Monoclinic Hg8SSe3Te4 from first principles

This crystal was modelled from Pb8SSe3Te4 (C2/m; itself made from Pb2SeTe by substitution) by replacing Pb by Hg.

Method
The geometry is from PBEsol (420 eV cutoff) under symmetry constraints. Values from the machine-learned potential PET-MAD-S 1.6 follow a separate relaxation.

Computing times, on virtual CPUs of a shared Intel Xeon (Granite Rapids) server
Method | k-points | One run
PBEsol | 5×5×5 | 3.5 min on 2 CPUs
PET-MAD-S 1.6 | n/a | under 1 s on 1 CPU
One run is the wall time to compute the 16-atom cell from scratch, at fixed geometry with those k-points, plus any analysis of its bands, orbitals and charges, which differs between methods.

A machine-learned potential finds that this structure, once disturbed, distorts and gains at least 82 meV per atom. The density of states is a broadened average over interpolated bands, and can be 20% or more from the value at the Fermi level itself. The formation energy's elemental references include the S8 molecule.

Structure
The crystal is monoclinic (C2/m). Its primitive cell in POSCAR format:
Hg8SSe3Te4
1.0
7.1559 -4.1095 0.0484
7.1559 4.1095 0.0484
-2.3419 0 6.6716
S Se Te Hg
1 3 4 8
Direct
0 0 0.5
0.7506 0.2494 0
0.2494 0.7506 0
0.5 0.5 0.5
0.5 0 0.5
0 0.5 0.5
0.248 0.248 0.0008
0.752 0.752 0.9992
0.8711 0.3607 0.7418
0.1289 0.6393 0.2582
0.3607 0.8711 0.7418
0.6393 0.1289 0.2582
0.6185 0.6185 0.2424
0.8852 0.8852 0.7485
0.1148 0.1148 0.2515
0.3815 0.3815 0.7576

Properties
Property | PBEsol | PET-MAD-S 1.6
Formation energy (eV/atom) | −0.071 | −0.068
Volume per atom (Å³) | 24.58 | 25.80
Bulk modulus (GPa) | n/a | 57
Density of states within 0.4 eV of E_F (states/eV per atom) | 0.46 | n/a

It has no band gap in PBEsol.

Stability
At 0 K, PET-MAD-S 1.6 finds it unstable, with imaginary vibration at the zone centre (down to 72i cm⁻¹).